Ni2GeSe4 (Fd-3m)

This crystal was built from Ni2GeO4 (Fd-3m) by replacing O by Se.

Structure relaxed by r2SCAN in our DFT code. Relaxed separately: the hybrid HSE06 (our DFT code) and PBEsol (our DFT code).

Computing times, on virtual CPUs of a shared AMD EPYC server
Method | k-points | One run
r2SCAN (our DFT code) | 5×5×5 | 45 s on 1 CPU
PBEsol (our DFT code) | 5×5×5 | 28 s on 1 CPU
LAK (VASP) | 5×5×5 | not given
TASK (VASP) | 5×5×5 | not given
HSE06 (our DFT code) | 5×5×5 | 63 s on 8 CPUs
PBEsol+DMFT (w2dynamics) | 6×6×6 | not given
One run is the wall time to compute the 14-atom cell from scratch, at fixed geometry with those k-points, plus any analysis of its bands, orbitals and charges, which differs between methods. DMFT's k-points and times are for primitive cells, which can have fewer atoms, and one run covers its bands and all the iterations of its loop.

The properties listed below are for a state with no moment on Ni. HSE06 tends to make a metal's bands too wide and its moments too large, so a GGA is often nearer to measurement. The density of states is a broadened average over interpolated bands, and can be 20% or more from the value at the Fermi level itself. A review of the runs doubts the band gap, density of states, highest phonon at Γ and formation energy from HSE06 (our DFT code), as the run may have ended in a false, metastable or unconverged electronic or spin state.

The crystal is cubic, Fd-3m (No. 227, origin choice 1), with a = 10.336 Å. Its sites are Se 32e (0.1392, 0.1392, 0.3608); Ni 16c (0.1250, 0.1250, 0.1250); Ge 8b (0, 0, 1/2).

At 0 K, PBEsol finds no imaginary vibration at the zone centre, though HSE06 finds it unstable, with imaginary vibration at the zone centre (down to 97i cm⁻¹).

Property | r2SCAN | HSE06 | PBEsol
Formation energy (eV/atom) | −0.247 | −0.207 | −0.253
Volume per atom (Å³) | 19.72 | 19.53 | 19.27
Bulk modulus (GPa) | 78 | n/a | 82
Density of states within 0.4 eV of E_F (states/eV per atom) | 0.66 | 0.54 | 0.63
Shear modulus (GPa) | 10 | n/a | n/a
Highest phonon at Γ (cm⁻¹) | n/a | 243 | 249

It has no band gap in r2SCAN, and the states at the Fermi level are mainly Ni d and Se p. It has none in HSE06 either. With 7×7×7 k-points in place of 5×5×5, r2SCAN gives a shear modulus of 14 GPa. Dynamical mean-field theory (PBEsol+DMFT in w2dynamics; U = 8.9 eV and J = 0.93 eV on Ni d; a static U of 3 eV on Se p) describes the paramagnet at 600 K. Such results depend on U and J, and some true Mott insulators stay metals. The paramagnet is a Fermi liquid. It has a mass enhancement of 1.5 and no large unscreened d moment.